Relaxed structures: PtSe2

A uniaxial stress strained PtSe2 along [0001]. Positive strain is tensile. The atoms and the rest of the lattice relaxed, so that the only stress is the imposed one.

PtSe2 (P-3m1), -2% uniaxial strain along [0001], relaxed in PBE+D3(BJ) (VASP):
{"group": "P-3m1", "cell": {"a": 3.785, "c": 4.723}, "sites": [["Pt", "1a", 0, 0, 0], ["Se", "2d", "1/3", "2/3", 0.2681]]}

PtSe2 (P-3m1), -1% uniaxial strain along [0001], relaxed in PBE+D3(BJ) (VASP):
{"group": "P-3m1", "cell": {"a": 3.778, "c": 4.772}, "sites": [["Pt", "1a", 0, 0, 0], ["Se", "2d", "1/3", "2/3", 0.2669]]}

PtSe2 (P-3m1), +1% uniaxial strain along [0001], relaxed in PBE+D3(BJ) (VASP):
{"group": "P-3m1", "cell": {"a": 3.766, "c": 4.868}, "sites": [["Pt", "1a", 0, 0, 0], ["Se", "2d", "1/3", "2/3", 0.2642]]}

PtSe2 (P-3m1), +2% uniaxial strain along [0001], relaxed in PBE+D3(BJ) (VASP):
{"group": "P-3m1", "cell": {"a": 3.76, "c": 4.916}, "sites": [["Pt", "1a", 0, 0, 0], ["Se", "2d", "1/3", "2/3", 0.2627]]}

PtSe2 (P-3m1), +2% uniaxial strain along [0001], other dimensions held, relaxed in PBE+D3(BJ) (VASP):
{"group": "P-3m1", "cell": {"a": 3.772, "c": 4.916}, "sites": [["Pt", "1a", 0, 0, 0], ["Se", "2d", "1/3", "2/3", 0.2616]]}
